Relaxed structures: Al3PAsSb

Biaxial strain was applied to Al3PAsSb in the (001) plane. Positive strain is tensile. Indices refer to the conventional cell of the ordered crystal (Cm). The atoms and the rest of the lattice relaxed, so that the only stress is the imposed one.

Al3PAsSb (Cm), +1.5% biaxial strain in the (001) plane, relaxed in PBEsol (VASP):
{"group": "Cm", "cell": {"a": 13.569, "b": 4.14, "c": 5.695, "beta": 113.96}, "sites": [["Al", "2a", 0.0039, 0, 0.9722], ["Al", "2a", 0.1755, 0.5, 0.6994], ["Al", "2a", 0.3191, 0, 0.3265], ["As", "2a", 0.3313, 0.5, 0.5806], ["P", "2a", 0.1692, 0, 0.9172], ["Sb", "2a", 0.001, 0.5, 0.2541]]}

Al3PAsSb (Cm), +3% biaxial strain in the (001) plane, relaxed in PBEsol (VASP):
{"group": "Cm", "cell": {"a": 13.627, "b": 4.202, "c": 5.627, "beta": 112.71}, "sites": [["Al", "2a", 0.0035, 0, 0.9719], ["Al", "2a", 0.1752, 0.5, 0.6993], ["Al", "2a", 0.3186, 0, 0.3259], ["As", "2a", 0.3319, 0.5, 0.5807], ["P", "2a", 0.1694, 0, 0.9176], ["Sb", "2a", 0.0015, 0.5, 0.2547]]}

Al3PAsSb (Cm), +4.5% biaxial strain in the (001) plane, relaxed in PBEsol (VASP):
{"group": "Cm", "cell": {"a": 13.695, "b": 4.263, "c": 5.559, "beta": 111.48}, "sites": [["Al", "2a", 0.0031, 0, 0.9718], ["Al", "2a", 0.175, 0.5, 0.6993], ["Al", "2a", 0.3182, 0, 0.3253], ["As", "2a", 0.3324, 0.5, 0.5806], ["P", "2a", 0.1695, 0, 0.9178], ["Sb", "2a", 0.0018, 0.5, 0.2552]]}

Al3PAsSb (Cm), +4.5% biaxial strain in the (001) plane, other dimensions held, relaxed in PBEsol (VASP):
{"group": "Cm", "cell": {"a": 13.772, "b": 4.263, "c": 5.808, "beta": 113.0}, "sites": [["Al", "2a", 0.0035, 0, 0.9736], ["Al", "2a", 0.175, 0.5, 0.6986], ["Al", "2a", 0.3188, 0, 0.3257], ["As", "2a", 0.3317, 0.5, 0.5805], ["P", "2a", 0.1694, 0, 0.9185], ["Sb", "2a", 0.0016, 0.5, 0.2531]]}
